Relaxed structures from a DFT study of C on Ga's site in GaSb (F-43m)

They can include metastable forms, forms that only their symmetry keeps from distorting, and reference structures, such as a clean host or a free molecule. Many lattices were held, and may come from another functional.

A supercell with the defect (1 C, 31 Ga and 32 Sb atoms, charge +1), relaxed in r2SCAN:
64
Lattice="0 12.2716 0 -12.2716 0 0 0 0 12.2716" pbc="T T T"
Ga -6.134 -0.001 0.001
C 0.001 0 0.001
Ga -3.009 3.009 0.043
Ga 0 6.133 0
Ga -9.261 9.261 0.041
Sb -10.924 1.345 1.347
Sb -1.345 10.927 1.345
Sb -4.617 1.539 1.54
Sb -7.706 4.566 1.522
Sb -1.539 4.617 1.54
Sb -10.733 7.654 1.537
Sb -4.564 7.708 1.525
Sb -7.654 10.733 1.538
Ga -3.01 0.041 3.011
Ga -0.042 3.009 3.01
Ga -12.23 9.261 3.009
Ga -9.259 12.23 3.011
Ga -6.15 3.076 3.072
Ga -9.198 6.122 3.073
Ga -3.075 6.149 3.074
Ga -6.123 9.197 3.074
Sb -7.706 1.529 4.565
Sb -1.539 1.538 4.618
Sb -10.747 4.563 4.564
Sb -4.604 4.604 4.604
Sb -7.668 7.666 4.604
Sb -1.526 7.707 4.564
Sb -10.733 10.733 4.616
Sb -4.564 10.745 4.565
Ga -6.135 0.001 6.135
Ga -9.199 3.074 6.123
Ga -3.073 3.074 6.149
Ga -6.137 6.135 6.136
Ga -0.001 6.135 6.135
Ga -9.199 9.197 6.149
Ga -3.074 9.197 6.123
Ga 0 12.27 6.136
Sb -10.732 1.536 7.655
Sb -4.564 1.527 7.707
Sb -7.668 4.603 7.668
Sb -1.525 4.563 7.708
Sb -10.748 7.706 7.707
Sb -4.604 7.666 7.667
Sb -7.706 10.745 7.706
Sb -1.538 10.732 7.656
Ga -6.122 3.074 9.199
Ga -9.199 6.148 9.197
Ga -3.073 6.122 9.198
Ga -6.148 9.198 9.197
Ga -9.26 0.039 9.262
Ga -12.229 3.008 9.262
Ga -0.041 9.261 9.263
Ga -3.01 12.23 9.261
Sb -7.653 1.537 10.733
Sb -10.733 4.616 10.733
Sb -4.563 4.564 10.746
Sb -7.707 7.707 10.743
Sb -1.538 7.653 10.733
Sb -4.616 10.732 10.733
Sb -1.345 1.345 10.927
Sb -10.926 10.927 10.928
Ga -9.26 3.009 12.229
Ga -3.009 9.261 12.229
Ga -6.134 6.138 12.269

A supercell with the defect (1 C, 107 Ga and 108 Sb atoms, charge +1), relaxed in r2SCAN:
216
Lattice="0 18.4074 0 -18.4074 0 0 0 0 18.4074" pbc="T T T"
Ga -12.264 0.001 -0.001
Ga -6.143 0 0.001
Ga -3.002 3.002 0.047
Ga -9.202 3.066 -0.001
Ga -6.104 6.104 0.002
Ga 0.001 6.143 0
Ga -15.34 9.205 -0.001
Ga -3.065 9.203 -0.001
Ga -12.307 12.306 0.002
Ga 0 12.263 0
Ga -9.204 15.341 0
Ga -15.407 15.406 0.045
Sb -17.067 1.342 1.339
Sb -1.342 17.067 1.341
Sb -10.737 1.534 1.534
Sb -4.617 1.536 1.541
Sb -13.864 4.546 1.526
Sb -7.67 4.601 1.533
Sb -1.538 4.618 1.539
Sb -16.873 7.67 1.534
Sb -10.754 7.652 1.528
Sb -4.602 7.67 1.533
Sb -13.806 10.736 1.534
Sb -1.535 10.736 1.535
Sb -7.657 10.75 1.529
Sb -16.871 13.789 1.538
Sb -10.737 13.806 1.533
Sb -4.549 13.857 1.526
Sb -13.79 16.868 1.537
Sb -7.67 16.872 1.535
Ga -3.003 0.041 3.003
Ga -0.046 3.002 3.002
Ga -18.366 15.406 3
Ga -15.409 18.36 2.998
Ga -9.204 0 3.066
Ga -12.285 3.061 3.058
Ga -6.145 3.077 3.077
Ga -15.347 6.124 3.061
Ga -9.208 6.135 3.065
Ga -3.077 6.147 3.078
Ga -12.271 9.199 3.065
Ga -6.135 9.209 3.066
Ga 0.001 9.203 3.066
Ga -15.33 12.262 3.077
Ga -9.199 12.271 3.066
Ga -3.062 12.282 3.06
Ga -12.261 15.331 3.077
Ga -6.122 15.346 3.061
Sb -13.867 1.525 4.539
Sb -16.884 4.545 4.544
Sb -1.526 13.858 4.544
Sb -4.549 16.882 4.55
Sb -7.671 1.532 4.602
Sb -1.54 1.536 4.618
Sb -10.747 4.593 4.596
Sb -4.605 4.604 4.605
Sb -13.811 7.659 4.597
Sb -7.672 7.67 4.6
Sb -1.532 7.67 4.602
Sb -16.874 10.736 4.602
Sb -10.737 10.735 4.601
Sb -4.597 10.745 4.599
Sb -13.803 13.803 4.605
Sb -7.662 13.81 4.598
Sb -16.873 16.868 4.617
Sb -10.738 16.875 4.602
Ga -12.308 0 6.099
Ga -6.106 0.004 6.106
Ga -0.001 0 6.143
Ga -15.347 3.061 6.119
Ga -9.209 3.065 6.136
Ga -3.077 3.077 6.146
Ga -12.272 6.133 6.134
Ga -6.139 6.139 6.138
Ga -0.002 6.103 6.104
Ga -15.34 9.199 6.136
Ga -9.202 9.204 6.135
Ga -3.064 9.208 6.137
Ga -18.404 12.303 6.103
Ga -12.268 12.27 6.139
Ga -6.133 12.274 6.135
Ga -15.331 15.331 6.145
Ga -9.199 15.342 6.136
Ga -3.06 15.345 6.121
Sb -16.873 1.534 7.669
Sb -10.757 1.525 7.651
Sb -4.601 1.532 7.672
Sb -13.811 4.594 7.66
Sb -7.671 4.598 7.671
Sb -1.532 4.6 7.671
Sb -16.879 7.653 7.654
Sb -10.738 7.668 7.669
Sb -4.6 7.67 7.672
Sb -13.807 10.736 7.672
Sb -7.669 10.738 7.67
Sb -1.527 10.752 7.656
Sb -16.875 13.805 7.671
Sb -10.737 13.808 7.672
Sb -4.596 13.81 7.663
Sb -13.806 16.875 7.67
Sb -7.656 16.879 7.657
Sb -1.534 16.871 7.67
Ga -15.34 0 9.203
Ga -9.205 0.003 9.204
Ga -3.065 -0.001 9.204
Ga -12.27 3.066 9.197
Ga -6.135 3.066 9.208
Ga 0.002 3.066 9.203
Ga -15.339 6.136 9.198
Ga -9.202 6.137 9.203
Ga -3.064 6.136 9.207
Ga -18.403 9.204 9.203
Ga -12.269 9.205 9.203
Ga -6.134 9.204 9.203
Ga -15.341 12.272 9.209
Ga -9.202 12.273 9.203
Ga -3.064 12.272 9.2
Ga -12.271 15.344 9.209
Ga -6.135 15.342 9.2
Ga 0.001 15.341 9.204
Sb -13.806 1.533 10.737
Sb -1.533 1.533 10.738
Sb -16.874 4.601 10.737
Sb -10.736 4.599 10.736
Sb -4.595 4.595 10.746
Sb -13.807 7.671 10.736
Sb -7.668 7.668 10.739
Sb -10.738 10.739 10.739
Sb -4.6 10.736 10.738
Sb -13.812 13.813 10.748
Sb -7.671 13.808 10.738
Sb -1.532 13.806 10.738
Sb -16.873 16.873 10.738
Sb -4.601 16.875 10.738
Sb -7.653 1.528 10.754
Sb -1.528 7.654 10.752
Sb -16.88 10.754 10.755
Sb -10.756 16.882 10.757
Ga -12.305 0.005 12.305
Ga -6.103 -0.001 12.304
Ga 0.001 0.001 12.265
Ga -15.329 3.078 12.261
Ga -9.197 3.067 12.271
Ga -3.06 3.06 12.284
Ga -18.404 6.105 12.302
Ga -12.267 6.14 12.268
Ga -6.133 6.134 12.271
Ga -15.339 9.21 12.271
Ga -9.202 9.205 12.27
Ga -3.064 9.199 12.271
Ga -12.272 12.275 12.273
Ga -6.138 12.269 12.269
Ga -0.002 12.304 12.305
Ga -15.349 15.346 12.285
Ga -9.209 15.343 12.272
Ga -3.077 15.331 12.262
Sb -16.868 1.538 13.791
Sb -10.736 1.533 13.807
Sb -13.802 4.605 13.803
Sb -7.659 4.595 13.811
Sb -16.874 7.671 13.806
Sb -10.736 7.672 13.807
Sb -4.595 7.66 13.81
Sb -13.811 10.747 13.812
Sb -7.671 10.736 13.809
Sb -1.533 10.736 13.807
Sb -10.747 13.812 13.814
Sb -4.604 13.802 13.804
Sb -7.67 16.874 13.807
Sb -1.538 16.868 13.791
Sb -4.543 1.524 13.864
Sb -1.525 4.545 13.861
Sb -16.884 13.861 13.864
Sb -13.863 16.88 13.863
Ga -9.202 0 15.341
Ga -12.26 3.078 15.33
Ga -6.119 3.062 15.347
Ga -15.329 6.147 15.329
Ga -9.197 6.136 15.339
Ga -3.06 6.123 15.346
Ga -12.269 9.211 15.341
Ga -6.134 9.199 15.34
Ga 0.001 9.204 15.341
Ga -15.348 12.285 15.346
Ga -9.209 12.272 15.342
Ga -3.076 12.262 15.331
Ga -12.286 15.347 15.348
Ga -6.145 15.331 15.331
Ga -15.403 0.043 15.404
Ga -18.363 3.004 15.403
Ga -0.045 15.406 15.408
Ga -3.001 18.361 15.407
Sb -13.79 1.538 16.869
Sb -7.668 1.534 16.873
Sb -4.544 4.546 16.884
Sb -16.869 4.618 16.869
Sb -10.736 4.601 16.875
Sb -13.806 7.671 16.874
Sb -7.654 7.653 16.878
Sb -1.534 7.669 16.873
Sb -16.873 10.737 16.874
Sb -4.601 10.735 16.875
Sb -10.755 10.755 16.883
Sb -7.671 13.805 16.875
Sb -1.539 13.789 16.873
Sb -13.866 13.862 16.882
Sb -10.738 16.873 16.874
Sb -4.617 16.868 16.873
Sb -1.34 1.342 17.067
Sb -17.067 17.068 17.067
C 0.002 0.003 18.405
Ga -15.403 3.004 18.363
Ga -12.303 6.104 18.403
Ga -9.204 9.202 18.405
Ga -6.106 12.301 18.404
Ga -3.002 15.404 18.367

A supercell with the defect (1 C, 31 Ga and 32 Sb atoms, charge +1), relaxed in HSE06 with r2SCAN's correction to the forces for the k-mesh:
64
Lattice="0 12.2056 0 -12.2056 0 0 0 0 12.2056" pbc="T T T"
Ga -6.102 0 0
C 0 -0.001 0
Ga -2.993 2.993 0.042
Ga -6.102 6.103 0.001
Ga 0.001 6.103 0
Ga -9.212 9.212 0.042
Sb -10.873 1.331 1.332
Sb -1.331 10.874 1.332
Sb -4.59 1.53 1.53
Sb -7.666 4.539 1.516
Sb -1.528 4.591 1.53
Sb -10.675 7.615 1.53
Sb -4.538 7.667 1.517
Sb -7.613 10.676 1.529
Ga -2.993 0.04 2.994
Ga -0.041 2.993 2.994
Ga -12.165 9.212 2.994
Ga -9.211 12.164 2.994
Ga -6.116 3.056 3.056
Ga -9.149 6.089 3.057
Ga -3.057 6.115 3.057
Ga -6.09 9.148 3.057
Sb -7.665 1.517 4.54
Sb -10.689 4.539 4.54
Sb -1.517 7.667 4.539
Sb -4.538 10.689 4.539
Sb -1.529 1.529 4.591
Sb -4.579 4.579 4.579
Sb -7.626 7.626 4.579
Sb -10.675 10.676 4.591
Ga 0 0 6.103
Ga -9.15 3.055 6.091
Ga -3.057 3.056 6.116
Ga -6.103 6.102 6.103
Ga -0.001 6.102 6.103
Ga -9.149 9.149 6.117
Ga -3.056 9.149 6.091
Ga -6.102 12.204 6.103
Sb -10.676 1.529 7.616
Sb -7.626 4.579 7.627
Sb -4.579 7.626 7.626
Sb -1.528 10.677 7.615
Sb -4.539 1.517 7.666
Sb -1.516 4.539 7.666
Sb -10.689 7.666 7.666
Sb -7.666 10.689 7.667
Ga -6.09 3.056 9.15
Ga -3.056 6.089 9.15
Ga -6.116 9.149 9.15
Ga -9.212 0.04 9.213
Ga -12.165 2.993 9.213
Ga -9.15 6.115 9.15
Ga -0.041 9.212 9.213
Ga -2.993 12.164 9.213
Sb -7.614 1.529 10.676
Sb -4.539 4.539 10.689
Sb -10.676 4.59 10.676
Sb -1.529 7.615 10.676
Sb -7.666 7.666 10.689
Sb -4.589 10.676 10.676
Sb -1.331 1.332 10.874
Sb -10.873 10.874 10.875
Ga -9.212 2.992 12.165
Ga -2.993 9.212 12.165

A supercell with the defect (1 C, 31 Ga and 32 Sb atoms, charge +1), relaxed in PBEsol with r2SCAN's correction to the forces for the k-mesh:
64
Lattice="0 12.2541 0 -12.2541 0 0 0 0 12.2541" pbc="T T T"
Ga -6.127 0 0
Ga -3 3 0.043
Ga -12.253 6.125 0
Ga -6.129 6.127 -0.001
Ga -9.252 9.252 0.041
Sb -10.919 1.334 1.336
Sb -1.329 10.923 1.332
Sb -4.61 1.535 1.538
Sb -7.699 4.556 1.521
Sb -1.535 4.612 1.538
Sb -10.717 7.643 1.536
Sb -4.556 7.699 1.519
Sb -7.641 10.717 1.537
Ga -2.999 0.039 3
Ga -0.042 2.999 3.001
Ga -12.213 9.254 3.001
Ga -9.251 12.214 3.001
Ga -6.141 3.07 3.069
Ga -9.187 6.112 3.071
Ga -3.071 6.142 3.07
Ga -6.112 9.184 3.071
Sb -7.698 1.525 4.556
Sb -1.537 1.536 4.612
Sb -10.735 4.554 4.556
Sb -4.597 4.598 4.598
Sb -7.656 7.656 4.597
Sb -1.52 7.699 4.556
Sb -10.717 10.719 4.61
Sb -4.555 10.734 4.557
Ga -6.128 0.001 6.127
Ga 0.001 0 6.128
Ga -9.186 3.07 6.114
Ga -3.07 3.069 6.141
Ga -6.127 6.127 6.127
Ga -0.003 6.125 6.128
Ga -9.186 9.183 6.141
Ga -3.069 9.184 6.114
Sb -10.716 1.536 7.645
Sb -1.534 10.718 7.644
Sb -4.556 1.523 7.698
Sb -7.655 4.598 7.657
Sb -1.523 4.555 7.701
Sb -10.735 7.697 7.697
Sb -4.596 7.656 7.657
Sb -7.697 10.731 7.698
Ga -6.113 3.07 9.186
Ga -9.186 6.141 9.183
Ga -3.071 6.113 9.188
Ga -6.139 9.184 9.186
Ga -9.252 0.036 9.253
Ga -12.216 3 9.254
Ga -0.04 9.252 9.255
Ga -3.001 12.213 9.253
Sb -7.643 1.536 10.717
Sb -10.716 4.61 10.717
Sb -4.555 4.555 10.736
Sb -1.534 7.642 10.72
Sb -7.699 7.699 10.73
Sb -4.609 10.718 10.72
Sb -1.335 1.334 10.92
Sb -10.917 10.917 10.92
Ga -9.253 2.999 12.216
Ga -2.998 9.254 12.216
C -12.251 0.001 12.251
